Relaxed structures: CaRhGa3

Films of CaRhGa3 with (100) faces were cut to different thicknesses. Each has the bulk's composition, and bare surfaces. The in-plane lattice was held at the bulk's, and all atoms relaxed.

CaRhGa3 (I4mm), relaxed in r2SCAN+rVV10:
{"group": "I4mm", "cell": {"a": 4.2, "c": 10.654}, "sites": [["Ca", "2a", 0, 0, 0.9985], ["Ga", "2a", 0, 0, 0.3987], ["Ga", "4b", 0, 0.5, 0.2461], ["Rh", "2a", 0, 0, 0.6252]]}

The (100) surface of CaRhGa3 (I4mm), 6.3 Å film, relaxed in r2SCAN:
15
Lattice="4.2264 0 0 0 10.6596 0 0 0 17.1941" pbc="T T F"
Ga 2.113 1.103 6.368
Ga 0 2.624 6.536
Ga 0 8.129 6.492
Rh 2.113 9.311 6.467
Ca 2.113 5.279 6.678
Ga 2.113 2.638 8.597
Rh 0 4.018 8.597
Ga 0 6.443 8.597
Ga 2.113 8.169 8.597
Ca 0 10.651 8.597
Ca 2.113 5.279 10.516
Ga 0 2.624 10.658
Ga 0 8.129 10.702
Rh 2.113 9.311 10.727
Ga 2.113 1.103 10.826

The (100) surface of CaRhGa3 (I4mm), 6.3 Å film, relaxed in PBEsol:
15
Lattice="4.1929 0 0 0 10.6687 0 0 0 17.1941" pbc="T T F"
Ga 2.096 1.093 6.38
Ga 0 2.636 6.549
Ga 0 8.139 6.494
Rh 2.096 9.328 6.49
Ca 2.096 5.287 6.714
Ga 2.096 2.636 8.597
Rh 0 4.034 8.597
Ga 0 6.455 8.597
Ga 2.096 8.151 8.597
Ca 0 10.64 8.597
Ca 2.096 5.287 10.48
Ga 0 2.636 10.645
Ga 0 8.139 10.7
Rh 2.096 9.328 10.704
Ga 2.096 1.093 10.814

The (100) surface of CaRhGa3 (I4mm), 6.3 Å film, relaxed in r2SCAN+rVV10:
15
Lattice="4.2025 0 0 0 10.6481 0 0 0 17.1941" pbc="T T F"
Ga 2.101 1.102 6.376
Ga 0 2.622 6.545
Ga 0 8.108 6.495
Rh 2.101 9.304 6.472
Ca 2.101 5.281 6.674
Ga 2.101 2.633 8.597
Rh 0 4.02 8.597
Ga 0 6.44 8.597
Ga 2.101 8.158 8.597
Ca 0 10.634 8.597
Ca 2.101 5.281 10.52
Ga 0 2.622 10.649
Ga 0 8.108 10.699
Rh 2.101 9.304 10.722
Ga 2.101 1.102 10.818

The (100) surface of CaRhGa3 (I4mm), 8.4 Å film, relaxed in r2SCAN:
20
Lattice="4.2264 0 0 0 10.6596 0 0 0 19.2911" pbc="T T F"
Ga 0 8.535 6.003
Ga 0 2.304 6.403
Ca 2.113 5.68 6.415
Ga 2.113 0.475 6.647
Rh 2.113 8.74 7.035
Rh 0 4.285 7.914
Ga 2.113 2.81 8.105
Ga 0 6.817 8.433
Ca 0 10.477 8.986
Ga 2.113 8.192 9.369
Ga 0 2.862 9.922
Ca 2.113 5.147 10.305
Ga 2.113 1.488 10.858
Ga 0 8.14 11.186
Rh 2.113 9.615 11.377
Rh 0 3.41 12.256
Ga 0 5.805 12.644
Ca 0 0.35 12.876
Ga 2.113 7.634 12.888
Ga 2.113 3.205 13.288

The (100) surface of CaRhGa3 (I4mm), 8.4 Å film, relaxed in PBEsol:
20
Lattice="4.1929 0 0 0 10.6687 0 0 0 19.2911" pbc="T T F"
Ga 0 8.589 6.046
Ga 0 2.271 6.421
Ca 2.096 5.721 6.418
Ga 2.096 0.445 6.721
Rh 2.096 8.713 7.116
Rh 0 4.327 7.874
Ga 2.096 2.845 8.051
Ga 0 6.842 8.423
Ca 0 10.443 9.046
Ga 2.096 8.171 9.454
Ga 0 2.836 9.837
Ca 2.096 5.108 10.245
Ga 2.096 1.508 10.868
Ga 0 8.179 11.24
Rh 2.096 9.661 11.417
Rh 0 3.378 12.175
Ga 0 5.78 12.57
Ca 0 0.386 12.873
Ga 2.096 7.606 12.87
Ga 2.096 3.255 13.245

The (100) surface of CaRhGa3 (I4mm), 8.4 Å film, relaxed in r2SCAN+rVV10:
20
Lattice="4.2025 0 0 0 10.6481 0 0 0 19.2911" pbc="T T F"
Ga 0 8.532 6.003
Ga 0 2.299 6.412
Ca 2.101 5.665 6.405
Ga 2.101 0.471 6.66
Rh 2.101 8.723 7.048
Rh 0 4.288 7.915
Ga 2.101 2.799 8.117
Ga 0 6.82 8.423
Ca 0 10.473 8.997
Ga 2.101 8.186 9.378
Ga 0 2.862 9.913
Ca 2.101 5.148 10.294
Ga 2.101 1.496 10.868
Ga 0 8.123 11.174
Rh 2.101 9.612 11.376
Rh 0 3.399 12.243
Ga 0 5.795 12.631
Ca 0 0.341 12.886
Ga 2.101 7.623 12.879
Ga 2.101 3.208 13.288

The (100) surface of CaRhGa3 (I4mm), 10.5 Å film, relaxed in r2SCAN:
25
Lattice="4.2264 0 0 0 10.6596 0 0 0 21.3881" pbc="T T F"
Ga 2.113 1.109 6.377
Ga 0 2.632 6.406
Ga 0 8.132 6.482
Rh 2.113 9.32 6.534
Ca 2.113 5.318 6.674
Rh 0 3.966 8.47
Ca 0 0.016 8.582
Ga 2.113 2.667 8.6
Ga 0 6.381 8.612
Ga 2.113 8.032 8.598
Ga 2.113 1.111 10.694
Ga 0 2.827 10.694
Ca 2.113 5.328 10.694
Ga 0 8.049 10.694
Rh 2.113 9.347 10.694
Ca 0 0.016 12.806
Ga 2.113 2.667 12.788
Ga 0 6.381 12.776
Ga 2.113 8.032 12.79
Rh 0 3.966 12.918
Ca 2.113 5.318 14.714
Ga 0 8.132 14.906
Rh 2.113 9.32 14.854
Ga 2.113 1.109 15.011
Ga 0 2.632 14.982

The (100) surface of CaRhGa3 (I4mm), 10.5 Å film, relaxed in PBEsol:
25
Lattice="4.1929 0 0 0 10.6687 0 0 0 21.3881" pbc="T T F"
Ga 2.096 1.083 6.386
Ga 0 2.633 6.426
Ga 0 8.124 6.517
Rh 2.096 9.322 6.576
Ca 2.096 5.337 6.73
Rh 0 3.981 8.475
Ca 0 0.012 8.597
Ga 2.096 2.666 8.592
Ga 2.096 8.036 8.635
Ga 0 6.387 8.654
Ga 2.096 1.136 10.694
Ga 0 2.841 10.694
Ca 2.096 5.309 10.694
Ga 0 8.074 10.694
Rh 2.096 9.392 10.694
Ga 0 6.387 12.734
Ca 0 0.012 12.791
Ga 2.096 2.666 12.796
Ga 2.096 8.036 12.753
Rh 0 3.981 12.913
Ca 2.096 5.337 14.658
Rh 2.096 9.322 14.812
Ga 0 8.124 14.871
Ga 2.096 1.083 15.002
Ga 0 2.633 14.962

The (100) surface of CaRhGa3 (I4mm), 10.5 Å film, relaxed in r2SCAN+rVV10:
25
Lattice="4.2025 0 0 0 10.6481 0 0 0 21.3881" pbc="T T F"
Ga 2.101 1.109 6.389
Ga 0 2.633 6.419
Ga 0 8.113 6.501
Rh 2.101 9.313 6.553
Ca 2.101 5.317 6.676
Rh 0 3.966 8.48
Ca 0 0.014 8.59
Ga 2.101 2.659 8.606
Ga 0 6.375 8.626
Ga 2.101 8.021 8.611
Ga 2.101 1.115 10.694
Ga 0 2.821 10.694
Ca 2.101 5.317 10.694
Ga 0 8.037 10.694
Rh 2.101 9.346 10.694
Ca 0 0.014 12.798
Ga 2.101 2.659 12.782
Ga 0 6.375 12.762
Ga 2.101 8.021 12.777
Rh 0 3.966 12.909
Ca 2.101 5.317 14.713
Rh 2.101 9.313 14.835
Ga 0 8.113 14.887
Ga 2.101 1.109 14.999
Ga 0 2.633 14.969

The (100) surface of CaRhGa3 (I4mm), 12.6 Å film, relaxed in r2SCAN (doubtful: the cell's symmetry or starting geometry may have kept it from a lower structure):
30
Lattice="4.2264 0 0 0 10.6596 0 0 0 23.4851" pbc="T T F"
Ga 0 8.847 5.62
Ga 2.113 0.711 6.357
Ga 0 2.382 6.442
Ca 2.113 5.396 6.594
Rh 2.113 8.954 6.634
Rh 0 4.072 8.23
Ga 2.113 2.679 8.398
Ga 0 6.536 8.504
Ca 0 10.501 8.653
Ga 2.113 8.021 8.85
Ga 0 2.798 10.39
Ga 2.113 1.119 10.652
Ca 2.113 5.378 10.682
Ga 0 8.063 10.805
Rh 2.113 9.352 10.914
Rh 0 4.023 12.571
Ga 2.113 2.733 12.68
Ca 0 0.048 12.803
Ga 0 6.449 12.833
Ga 2.113 8.128 13.095
Ga 0 2.691 14.635
Ca 2.113 5.171 14.832
Ga 2.113 1.206 14.981
Ga 0 8.009 15.087
Rh 2.113 9.402 15.255
Ca 0 0.067 16.892
Rh 0 3.624 16.851
Ga 2.113 7.712 17.043
Ga 0 6.04 17.128
Ga 2.113 3.517 17.865

The (100) surface of CaRhGa3 (I4mm), 12.6 Å film, relaxed in PBEsol (doubtful: the cell's symmetry or starting geometry may have kept it from a lower structure):
30
Lattice="4.1929 0 0 0 10.6687 0 0 0 23.4851" pbc="T T F"
Ga 0 8.664 5.703
Ga 2.096 0.597 6.473
Ga 0 2.347 6.542
Ca 2.096 5.453 6.571
Rh 2.096 8.838 6.737
Rh 0 4.176 8.21
Ga 2.096 2.731 8.376
Ga 0 6.687 8.392
Ca 0 10.468 8.713
Ga 2.096 8.094 9.003
Ga 0 2.791 10.305
Ga 2.096 1.13 10.63
Ca 2.096 5.408 10.625
Ga 0 8.094 10.871
Rh 2.096 9.406 11.044
Rh 0 4.071 12.441
Ga 2.096 2.76 12.614
Ca 0 0.073 12.86
Ga 0 6.464 12.855
Ga 2.096 8.125 13.181
Ga 0 2.76 14.482
Ca 2.096 5.133 14.772
Ga 2.096 1.352 15.093
Ga 0 8.065 15.109
Rh 2.096 9.51 15.276
Rh 0 3.504 16.748
Ca 0 0.119 16.915
Ga 2.096 7.681 16.944
Ga 0 5.932 17.013
Ga 2.096 3.329 17.782

The (100) surface of CaRhGa3 (I4mm), 12.6 Å film, relaxed in r2SCAN+rVV10 (doubtful: the cell's symmetry or starting geometry may have kept it from a lower structure):
30
Lattice="4.2025 0 0 0 10.6481 0 0 0 23.4851" pbc="T T F"
Ga 0 8.768 5.652
Ga 2.101 0.675 6.41
Ga 0 2.371 6.487
Ca 2.101 5.402 6.577
Rh 2.101 8.903 6.679
Rh 0 4.103 8.239
Ga 2.101 2.68 8.401
Ga 0 6.582 8.467
Ca 0 10.486 8.68
Ga 2.101 8.039 8.91
Ga 0 2.785 10.365
Ga 2.101 1.127 10.657
Ca 2.101 5.377 10.657
Ga 0 8.06 10.818
Rh 2.101 9.36 10.964
Rh 0 4.036 12.521
Ga 2.101 2.736 12.667
Ca 0 0.053 12.828
Ga 0 6.451 12.828
Ga 2.101 8.109 13.12
Ga 0 2.715 14.575
Ca 2.101 5.162 14.805
Ga 2.101 1.258 15.018
Ga 0 8.004 15.084
Rh 2.101 9.427 15.246
Rh 0 3.579 16.806
Ca 0 0.078 16.909
Ga 2.101 7.695 16.998
Ga 0 5.999 17.075
Ga 2.101 3.444 17.833
